Relaxed structures: BaMoO3

The amount of Sc in strained BaMoO3 was varied, by putting it in place of one Mo atom in cells of 30 and 20 atoms. In each cell the atoms and the lattice normal to the strained plane relaxed.

BaMoO3 (Cmmm), under +2% of biaxial strain in the (110) plane (on the ordered crystal's own axes), relaxed in PBEsol (VASP):
{"group": "Cmmm", "cell": {"a": 5.574, "b": 5.786, "c": 4.091}, "sites": [["Ba", "2c", 0, 0.5, 0.5], ["Mo", "2a", 0, 0, 0], ["O", "2d", 0, 0, 0.5], ["O", "4e", 0.25, 0.25, 0]]}

BaMoO3 (Cmmm), under +2% of biaxial strain in the (110) plane (on the ordered crystal's own axes), relaxed in SCAN (GPAW):
{"group": "Cmmm", "cell": {"a": 5.661, "b": 5.786, "c": 4.091}, "sites": [["Ba", "2c", 0, 0.5, 0.5], ["Mo", "2a", 0, 0, 0], ["O", "2d", 0, 0, 0.5], ["O", "4e", 0.25, 0.25, 0]]}

Sc substituting for Mo in BaMoO3 (Cmmm), under +2% of biaxial strain in the (110) plane (on the ordered crystal's own axes), 16.7% Sc, relaxed in PBEsol (VASP):
{"group": "C2/m", "cell": {"a": 11.572, "b": 8.183, "c": 8.923, "beta": 108.99}, "sites": [["Ba", "4e", 0.25, 0.25, 0], ["Ba", "8j", 0.0823, 0.2474, 0.3302], ["Mo", "2b", 0, 0.5, 0], ["Mo", "4i", 0.1644, 0.5, 0.6644], ["Mo", "4i", 0.1682, 0, 0.6644], ["O", "2c", 0, 0, 0.5], ["O", "2d", 0, 0.5, 0.5], ["O", "4g", 0, 0.2558, 0], ["O", "4i", 0.082, 0.5, 0.8326], ["O", "4i", 0.087, 0, 0.8269], ["O", "4i", 0.1656, 0.5, 0.1676], ["O", "4i", 0.1735, 0, 0.1727], ["O", "4i", 0.2473, 0.5, 0.5003], ["O", "8j", 0.1661, 0.2494, 0.6638], ["Sc", "2a", 0, 0, 0]]}

Sc substituting for Mo in BaMoO3 (Cmmm), under +2% of biaxial strain in the (110) plane (on the ordered crystal's own axes), 16.7% Sc, relaxed in rev-vdW-DF2 (CP2K):
{"group": "C2/m", "cell": {"a": 11.572, "b": 8.183, "c": 9.12, "beta": 108.56}, "sites": [["Ba", "4e", 0.25, 0.25, 0], ["Ba", "8j", 0.0825, 0.2474, 0.3303], ["Mo", "2b", 0, 0.5, 0], ["Mo", "4i", 0.1648, 0.5, 0.6648], ["Mo", "4i", 0.1679, 0, 0.665], ["O", "2c", 0, 0, 0.5], ["O", "2d", 0, 0.5, 0.5], ["O", "4g", 0, 0.2552, 0], ["O", "4i", 0.0821, 0.5, 0.8327], ["O", "4i", 0.0866, 0, 0.8278], ["O", "4i", 0.1656, 0.5, 0.1674], ["O", "4i", 0.1725, 0, 0.1726], ["O", "4i", 0.2478, 0.5, 0.5005], ["O", "8j", 0.1661, 0.2495, 0.6642], ["Sc", "2a", 0, 0, 0]]}

Sc substituting for Mo in BaMoO3 (Cmmm), under +2% of biaxial strain in the (110) plane (on the ordered crystal's own axes), 25% Sc, relaxed in PBEsol (VASP):
{"group": "Fmmm", "cell": {"a": 8.183, "b": 11.288, "c": 11.572}, "sites": [["Ba", "8d", 0.25, 0, 0.25], ["Ba", "8e", 0.25, 0.25, 0], ["Mo", "4b", 0, 0, 0.5], ["Mo", "8c", 0, 0.25, 0.25], ["O", "8f", 0.25, 0.25, 0.25], ["O", "8g", 0.2424, 0, 0.5], ["O", "16m", 0, 0.1248, 0.375], ["O", "16m", 0, 0.1287, 0.129], ["Sc", "4a", 0, 0, 0]]}
